Computed properties of B6N5As (Amm2)

B6N5As was modelled from B6N5P (Amm2; itself made from BN by substitution) by replacing P by As.

Structure relaxed by PBE+D3(BJ) in the program Quantum ESPRESSO.

Computing times, on virtual CPUs of a shared server
Method | k-points | One run
PBE+D3(BJ) (Quantum ESPRESSO) | 12×12×5 | 1.7 min on 4 CPUs
One run is the wall time to compute the 12-atom cell from scratch, at fixed geometry with those k-points, plus any analysis of its bands, orbitals and charges, which differs between methods.

A machine-learned potential finds that this structure, once disturbed, distorts and gains at least 238 meV per atom. The density of states is a broadened average over interpolated bands, and can be 20% or more from the value at the Fermi level itself.

data_B6N5As
_symmetry_space_group_name_H-M 'Amm2'
_symmetry_Int_Tables_number 38
_cell_length_a 6.57
_cell_length_b 2.62
_cell_length_c 14.037
_cell_angle_alpha 90
_cell_angle_beta 90
_cell_angle_gamma 90
loop_
_atom_site_label
_atom_site_fract_x
_atom_site_fract_y
_atom_site_fract_z
B1 0.5 0 0.9992
B2 0 0 0.9996
B3 0.5 0 0.666
B4 0 0 0.6414
B5 0.5 0 0.3323
B6 0 0 0.3586
N1 0 0 0.5438
N2 0.5 0 0.1101
N3 0.5 0 0.777
N4 0 0 0.9003
N5 0.5 0 0.4437
As1 0 0 0.2279

Method | Formation energy (eV/atom) | Volume per atom (Å³) | Density of states within 0.4 eV of E_F (states/eV per atom)
PBE+D3(BJ) | −0.604 | 10.07 | 0.09

It has no band gap in PBE+D3(BJ), and the states at the Fermi level are mainly B p.